Crystal record: K4Na2Mn2O7 (P21/c)

The starting structure is that of K6Co2O7 (P21/c), with Co replaced by Mn, and the K on one of its sites replaced by Na.

VASP relaxed the atoms and the lattice in PBE+U, with PBE PAW potentials (O, Na_pv, K_sv, Mn_pv), a 520 eV cutoff, Gaussian smearing of 0.05 eV, U = 3.9 eV on Mn d and 4×3×3 k-points along the computed cell's own vectors. r2SCAN was run once at that geometry, with no U, from the same starting spins. The spins are collinear and spin–orbit coupling is left out, so no moment has an orbital part. An atom's moment is the part within a sphere round it, so the atoms' moments needn't add up to the cell's. In a test, such moments on V to Ni lay typically 0.2 to 0.4 μB from measured ordered moments. In a test, a search of spin orders like the one below ended with antiparallel spins for three in four known antiferromagnets, and with parallel ones for seven in eight ferromagnets.

Computing times, on virtual CPUs of a shared Intel Xeon server
Method | k-points | Work | Runs | Total CPU time
PBE+U (VASP) | 4×3×3 | 1 cell of 30 atoms, relaxed | 16 | 13 h
r2SCAN (VASP) | 4×3×3 | 1 cell of 30 atoms, fixed geometry | 1 | 1.9 h
A total includes any relaxation, mostly from another method's geometry, and further runs for band edges, spin states, other properties or references, whose cells and meshes can differ.

The PBE+U formation energy is against the pure elements, each relaxed by the same method but with no U on Mn. It includes the fitted corrections of Wang et al. (2021) that the Materials Project uses: −0.687 eV for each O and −1.668 eV for each Mn. In a test on known compounds, such values lay typically 0.05 eV per atom from measured enthalpies, and over 0.18 in one case of ten. It doesn't show whether the crystal is stable against other compounds.

The crystal is monoclinic (P21/c). Its 30-atom cell in POSCAR format:
K4Na2Mn2O7
1.0
6.2787 0 0.2473
0 9.2433 0
-5.5574 0 8.9145
O Na K Mn
14 4 8 4
Direct
0.5 0.5 0.5
0.5 0 0
0.99 0.7018 0.6795
0.01 0.2018 0.8205
0.5089 0.295 0.91
0.4911 0.795 0.59
0.4911 0.705 0.09
0.5089 0.205 0.41
0.256 0.4232 0.1854
0.744 0.9232 0.3146
0.744 0.5768 0.8146
0.256 0.0768 0.6854
0.99 0.7982 0.1795
0.01 0.2982 0.3205
0.3818 0.8295 0.7724
0.6182 0.3295 0.7276
0.6182 0.1705 0.2276
0.3818 0.6705 0.2724
0.9468 0.3336 0.5569
0.0532 0.8336 0.9431
0.0532 0.6664 0.4431
0.9468 0.1664 0.0569
0.2069 0.4857 0.927
0.7931 0.9857 0.573
0.7931 0.5143 0.073
0.2069 0.0143 0.427
0.3075 0.3534 0.3535
0.6925 0.8534 0.1465
0.6925 0.6466 0.6465
0.3075 0.1466 0.8535

Spin moments in μB, in the same order of atoms:
PBE+U: 0.00 0.00 0.02 0.02 0.03 0.03 −0.03 −0.03 −0.04 −0.04 0.04 0.04 −0.02 −0.02 0.00 0.00 0.00 0.00 0.00 0.00 0.00 0.00 0.00 0.00 0.00 0.00 2.87 2.87 −2.87 −2.87
r2SCAN: 0.00 0.00 −0.04 −0.04 −0.02 −0.02 0.02 0.02 0.02 0.02 −0.02 −0.02 0.04 0.04 0.00 0.00 0.00 0.00 0.00 0.00 0.00 0.00 0.00 0.00 0.00 0.00 2.60 2.60 −2.60 −2.60

Net spin moment of the 30-atom cell: PBE+U gives 0.00 μB, r2SCAN gives 0.00 μB
Formation energy: PBE+U gives −1.741 eV/atom
Volume: PBE+U gives 17.67 Å³ per atom

In PBE+U the state given has antiparallel spins that cancel, and a gap at the computed k-points. Its spins started with sizes of 5 μB on Mn. The crystal was first relaxed from a start with parallel spins, and two other patterns of signs were then tried at that geometry. The lower lay 19 meV per atom of Mn below the first state, so it was relaxed in its turn and is the one given. The first had parallel spins, with a net moment of 12.00 μB for this cell. An order that wasn't tried may lie lower. The relaxation kept the symmetry of the atoms and their starting spins. Any distortions of under 0.02 Å were then averaged out.